Relaxed structures: SrZrN2

In SrZrN2, a fraction x of the Sr atoms was replaced by Mg. Every composition used one cell of 12 atoms with 3 of these sites, and the atoms and the lattice relaxed.

SrZrN2 (R-3m), relaxed in r2SCAN (VASP):
{"group": "R-3m", "cell": {"a": 3.376, "c": 17.767}, "sites": [["N", "6c", 0, 0, 0.2334], ["Sr", "3a", 0, 0, 0], ["Zr", "3b", 0, 0, 0.5]]}

Sr2MgZr3N6 (C2/m), relaxed in PBEsol (VASP):
{"group": "C2/m", "cell": {"a": 5.742, "b": 9.948, "c": 5.992, "beta": 108.56}, "sites": [["Mg", "2a", 0, 0, 0], ["N", "4i", 0.2252, 0, 0.7104], ["N", "8j", 0.2412, 0.3388, 0.708], ["Sr", "4g", 0, 0.3328, 0], ["Zr", "2d", 0, 0.5, 0.5], ["Zr", "4h", 0, 0.1638, 0.5]]}

Sr2MgZr3N6 (C2/m), relaxed in LDA (GPAW):
{"group": "C2/m", "cell": {"a": 5.685, "b": 9.849, "c": 5.938, "beta": 108.54}, "sites": [["Mg", "2a", 0, 0, 0], ["N", "4i", 0.2249, 0, 0.7097], ["N", "8j", 0.241, 0.3388, 0.7075], ["Sr", "4g", 0, 0.3329, 0], ["Zr", "2d", 0, 0.5, 0.5], ["Zr", "4h", 0, 0.1639, 0.5]]}

SrMg2Zr3N6 (C2/m), relaxed in PBEsol (VASP):
{"group": "C2/m", "cell": {"a": 5.666, "b": 9.808, "c": 5.738, "beta": 109.26}, "sites": [["Mg", "4g", 0, 0.1659, 0], ["N", "4i", 0.2465, 0, 0.2785], ["N", "8j", 0.234, 0.1731, 0.7212], ["Sr", "2b", 0, 0.5, 0], ["Zr", "2c", 0, 0, 0.5], ["Zr", "4h", 0, 0.3314, 0.5]]}

SrMg2Zr3N6 (C2/m), relaxed in LDA (GPAW):
{"group": "C2/m", "cell": {"a": 5.612, "b": 9.714, "c": 5.68, "beta": 109.28}, "sites": [["Mg", "4g", 0, 0.1659, 0], ["N", "4i", 0.2462, 0, 0.2786], ["N", "8j", 0.2338, 0.1732, 0.7207], ["Sr", "2b", 0, 0.5, 0], ["Zr", "2c", 0, 0, 0.5], ["Zr", "4h", 0, 0.3315, 0.5]]}

MgZrN2 (R-3m), relaxed in LDA (GPAW):
{"group": "R-3m", "cell": {"a": 3.169, "c": 15.129}, "sites": [["Mg", "3a", 0, 0, 0], ["N", "6c", 0, 0, 0.2461], ["Zr", "3b", 0, 0, 0.5]]}
